Relaxed structures: K2MgC2O6

In K2MgC2O6, every K atom was replaced by Na or Cs. Each began in the structure of K2MgC2O6, and the atoms and the lattice relaxed within its symmetry.

K2MgC2O6 (R-3m), relaxed in HSE06 (VASP):
{"group": "R-3m", "cell": {"a": 5.16, "c": 17.549}, "sites": [["C", "6c", 0, 0, 0.4028], ["K", "6c", 0, 0, 0.2105], ["Mg", "3a", 0, 0, 0], ["O", "18h", 0.0453, 0.5227, 0.2625]]}

Na2MgC2O6 (R-3m), unstable to distortion according to a learned potential, relaxed in PBEsol (VASP):
{"group": "R-3m", "cell": {"a": 5.0, "c": 16.212}, "sites": [["C", "6c", 0, 0, 0.4114], ["Mg", "3a", 0, 0, 0], ["Na", "6c", 0, 0, 0.2089], ["O", "18h", 0.035, 0.5175, 0.2539]]}

Na2MgC2O6 (R-3m), unstable to distortion according to a learned potential, relaxed in r2SCAN (VASP):
{"group": "R-3m", "cell": {"a": 4.983, "c": 16.108}, "sites": [["C", "6c", 0, 0, 0.4116], ["Mg", "3a", 0, 0, 0], ["Na", "6c", 0, 0, 0.2071], ["O", "18h", 0.0349, 0.5175, 0.2535]]}

Cs2MgC2O6 (R-3m), relaxed in HSE06 (VASP):
{"group": "R-3m", "cell": {"a": 5.226, "c": 23.537}, "sites": [["C", "6c", 0, 0, 0.3834], ["Cs", "6c", 0, 0, 0.2247], ["Mg", "3a", 0, 0, 0], ["O", "18h", 0.0488, 0.5244, 0.2818]]}
